Relaxed structures: CO2

In CO2, every C atom was replaced by Ti, Ge or Sn. Each began in the structure of CO2, and the atoms and the lattice relaxed within its symmetry.

CO2 (P6222), unstable to distortion according to a learned potential, relaxed in rev-vdW-DF2 (CP2K):
{"group": "P6_222", "cell": {"a": 4.278, "c": 4.675}, "sites": [["C", "3c", 0, 0.5, "2/3"], ["O", "6j", 0.188, 0.3759, 0.5]]}

TiO2 (P6222), relaxed in HSE06 (our DFT code):
{"group": "P6_222", "cell": {"a": 5.695, "c": 6.257}, "sites": [["O", "6j", 0.2133, 0.4267, 0.5], ["Ti", "3c", 0, 0.5, "2/3"]]}

TiO2 (P6222), relaxed in rev-vdW-DF2 (CP2K):
{"group": "P6_222", "cell": {"a": 5.716, "c": 6.303}, "sites": [["O", "6j", 0.2109, 0.4218, 0.5], ["Ti", "3c", 0, 0.5, "2/3"]]}

GeO2 (P6222), unstable to distortion according to a learned potential, relaxed in rev-vdW-DF2 (CP2K):
{"group": "P6_222", "cell": {"a": 5.387, "c": 5.972}, "sites": [["Ge", "3c", 0, 0.5, "2/3"], ["O", "6j", 0.1941, 0.3882, 0.5]]}

SnO2 (P6222), unstable to distortion according to a learned potential, relaxed in rev-vdW-DF2 (CP2K):
{"group": "P6_222", "cell": {"a": 5.979, "c": 6.684}, "sites": [["O", "6j", 0.1935, 0.3871, 0.5], ["Sn", "3c", 0, 0.5, "2/3"]]}
